Relaxed structures: Ba2N

Films of Ba2N with (11-20) faces were cut to different thicknesses. Each has the bulk's composition, and bare surfaces. The in-plane lattice was held at the bulk's, and all atoms relaxed.

The (11-20) surface of Ba2N (R-3m), 5.9 Å film, relaxed in PBEsol (Quantum ESPRESSO):
9
Lattice="7.8302 -0.0011 0 -1.9824 6.5315 0 0 0 16.9267" pbc="T T F"
Ba 0.812 1.745 6.387
Ba 5.036 4.785 6.387
N -0.991 3.266 6.866
N 0 0 8.463
Ba 5.661 1.636 8.463
Ba 0.187 4.895 8.463
N -0.991 3.266 10.061
Ba 0.812 1.745 10.54
Ba 5.036 4.785 10.54

The (11-20) surface of Ba2N (R-3m), 7.9 Å film, relaxed in PBEsol (Quantum ESPRESSO):
12
Lattice="7.8302 -0.0011 0 -1.9824 6.5315 0 0 0 18.89" pbc="T T F"
Ba 0.733 1.867 6.267
Ba 5.115 4.663 6.267
N -0.991 3.266 7.372
N 0 0 7.849
Ba 5.796 1.402 8.642
Ba 0.052 5.128 8.642
Ba 1.043 1.863 10.248
Ba 4.804 4.668 10.248
N -0.991 3.266 11.041
N 0 0 11.518
Ba 6.106 1.397 12.623
Ba -0.258 5.133 12.623

The (11-20) surface of Ba2N (R-3m), 9.8 Å film, relaxed in PBEsol (Quantum ESPRESSO):
15
Lattice="7.8302 -0.0011 0 -1.9824 6.5315 0 0 0 20.8533" pbc="T T F"
Ba 0.81 1.734 6.314
Ba 5.038 4.797 6.314
N -0.991 3.266 6.974
N 0 0 8.236
Ba 5.68 1.642 8.457
Ba 0.168 4.889 8.457
Ba 0.982 1.618 10.427
N -0.991 3.266 10.427
Ba 4.866 4.912 10.427
Ba 5.68 1.642 12.396
Ba 0.168 4.889 12.396
N 0 0 12.618
N -0.991 3.266 13.879
Ba 0.81 1.734 14.54
Ba 5.038 4.797 14.54

The (11-20) surface of Ba2N (R-3m), 9.8 Å film, relaxed in LDA (SIESTA):
15
Lattice="7.5777 -0.0214 0 -1.9355 6.3767 0 0 0 20.8533" pbc="T T F"
Ba 0.85 1.667 6.442
Ba 4.792 4.688 6.442
N -0.968 3.188 7.018
N 0 0 8.305
Ba 5.421 1.612 8.517
Ba 0.221 4.743 8.517
Ba 1.003 1.547 10.427
N -0.968 3.188 10.427
Ba 4.639 4.808 10.427
Ba 5.421 1.612 12.337
Ba 0.221 4.743 12.337
N 0 0 12.548
N -0.968 3.188 13.835
Ba 0.85 1.667 14.411
Ba 4.792 4.688 14.411
